Relaxed structures: CrSb

Biaxial strain was applied to CrSb in the (10-10) plane. Positive strain is tensile. The atoms and the rest of the lattice relaxed, so that the only stress is the imposed one.

CrSb (P63/mmc), +1.2% biaxial strain in the (10-10) plane, spin-polarized, relaxed in PBEsol (VASP):
{"group": "Cmcm", "cell": {"a": 3.993, "b": 6.762, "c": 5.798}, "sites": [["Cr", "4a", 0, 0, 0], ["Sb", "4c", 0, 0.3362, 0.75]]}

CrSb (P63/mmc), +2.4% biaxial strain in the (10-10) plane, spin-polarized, relaxed in PBEsol (VASP):
{"group": "Cmcm", "cell": {"a": 4.041, "b": 6.694, "c": 5.867}, "sites": [["Cr", "4a", 0, 0, 0], ["Sb", "4c", 0, 0.339, 0.75]]}

CrSb (P63/mmc), +3.6% biaxial strain in the (10-10) plane, spin-polarized, relaxed in PBEsol (VASP):
{"group": "Cmcm", "cell": {"a": 4.088, "b": 6.63, "c": 5.936}, "sites": [["Cr", "4a", 0, 0, 0], ["Sb", "4c", 0, 0.3416, 0.75]]}

CrSb (P63/mmc), +3.6% biaxial strain in the (10-10) plane, other dimensions held, spin-polarized, relaxed in PBEsol (VASP):
{"group": "Cmcm", "cell": {"a": 4.088, "b": 6.835, "c": 5.936}, "sites": [["Cr", "4a", 0, 0, 0], ["Sb", "4c", 0, 0.3375, 0.75]]}
